Relaxed structures: Sr2TiNbO6

Biaxial strain was applied to Sr2TiNbO6 in the (001) plane. Positive strain is tensile. The atoms and the rest of the lattice relaxed, so that the only stress is the imposed one.

Sr2TiNbO6 (I4/m), relaxed in BLYP (Quantum ESPRESSO):
{"group": "I4/m", "cell": {"a": 5.697, "c": 8.114}, "sites": [["Nb", "2b", 0, 0, 0.5], ["O", "4e", 0, 0, 0.2489], ["O", "8h", 0.2196, 0.2783, 0], ["Sr", "4d", 0, 0.5, 0.25], ["Ti", "2a", 0, 0, 0]]}

Sr2TiNbO6 (I4/m), relaxed in AM05 (SIESTA):
{"group": "I4/m", "cell": {"a": 5.6, "c": 7.942}, "sites": [["Nb", "2b", 0, 0, 0.5], ["O", "4e", 0, 0, 0.2482], ["O", "8h", 0.2313, 0.265, 0], ["Sr", "4d", 0, 0.5, 0.25], ["Ti", "2a", 0, 0, 0]]}

Sr2TiNbO6 (I4/m), -3% biaxial strain in the (001) plane, relaxed in PBEsol (VASP):
{"group": "I4/m", "cell": {"a": 5.412, "c": 8.117}, "sites": [["Nb", "2b", 0, 0, 0.5], ["O", "4e", 0, 0, 0.2494], ["O", "8h", 0.2031, 0.2923, 0], ["Sr", "4d", 0, 0.5, 0.25], ["Ti", "2a", 0, 0, 0]]}

Sr2TiNbO6 (I4/m), -3% biaxial strain in the (001) plane, relaxed in AM05 (SIESTA):
{"group": "I4/m", "cell": {"a": 5.431, "c": 8.119}, "sites": [["Nb", "2b", 0, 0, 0.5], ["O", "4e", 0, 0, 0.2492], ["O", "8h", 0.2065, 0.2882, 0], ["Sr", "4d", 0, 0.5, 0.25], ["Ti", "2a", 0, 0, 0]]}

Sr2TiNbO6 (I4/m), -1.5% biaxial strain in the (001) plane, relaxed in PBEsol (VASP):
{"group": "I4/m", "cell": {"a": 5.495, "c": 8.023}, "sites": [["Nb", "2b", 0, 0, 0.5], ["O", "4e", 0, 0, 0.2489], ["O", "8h", 0.2124, 0.2837, 0], ["Sr", "4d", 0, 0.5, 0.25], ["Ti", "2a", 0, 0, 0]]}

Sr2TiNbO6 (I4/m), -1.5% biaxial strain in the (001) plane, relaxed in AM05 (SIESTA):
{"group": "I4/m", "cell": {"a": 5.515, "c": 8.024}, "sites": [["Nb", "2b", 0, 0, 0.5], ["O", "4e", 0, 0, 0.2486], ["O", "8h", 0.2173, 0.2782, 0], ["Sr", "4d", 0, 0.5, 0.25], ["Ti", "2a", 0, 0, 0]]}

Sr2TiNbO6 (I4/m), +1.5% biaxial strain in the (001) plane, relaxed in PBEsol (VASP):
{"group": "I4/m", "cell": {"a": 5.663, "c": 7.872}, "sites": [["Nb", "2b", 0, 0, 0.5], ["O", "4e", 0, 0, 0.2481], ["O", "8h", 0.233, 0.2649, 0], ["Sr", "4d", 0, 0.5, 0.25], ["Ti", "2a", 0, 0, 0]]}

Sr2TiNbO6 (I4/m), +3% biaxial strain in the (001) plane, relaxed in PBEsol (VASP):
{"group": "I4/m", "cell": {"a": 5.747, "c": 7.812}, "sites": [["Nb", "2b", 0, 0, 0.5], ["O", "4e", 0, 0, 0.2477], ["O", "8h", 0.2468, 0.2524, 0], ["Sr", "4d", 0, 0.5, 0.25], ["Ti", "2a", 0, 0, 0]]}

Sr2TiNbO6 (I4/m), +3% biaxial strain in the (001) plane, relaxed in BLYP (Quantum ESPRESSO):
{"group": "I4/m", "cell": {"a": 5.868, "c": 7.966}, "sites": [["Nb", "2b", 0, 0, 0.5], ["O", "4e", 0, 0, 0.248], ["O", "8h", 0.2351, 0.7359, 0.5], ["Sr", "4d", 0, 0.5, 0.25], ["Ti", "2a", 0, 0, 0]]}

Sr2TiNbO6 (I4/m), +3% biaxial strain in the (001) plane, relaxed in AM05 (SIESTA):
{"group": "I4/mmm", "cell": {"a": 5.767, "c": 7.822}, "sites": [["Nb", "2b", 0, 0, 0.5], ["O", "4e", 0, 0, 0.2473], ["O", "8h", 0.2494, 0.2494, 0], ["Sr", "4d", 0, 0.5, 0.25], ["Ti", "2a", 0, 0, 0]]}

Sr2TiNbO6 (I4/m), +3% biaxial strain in the (001) plane, other dimensions held, relaxed in PBEsol (VASP):
{"group": "I4/m", "cell": {"a": 5.747, "c": 7.942}, "sites": [["Nb", "2b", 0, 0, 0.5], ["O", "4e", 0, 0, 0.2485], ["O", "8h", 0.2431, 0.2563, 0], ["Sr", "4d", 0, 0.5, 0.25], ["Ti", "2a", 0, 0, 0]]}
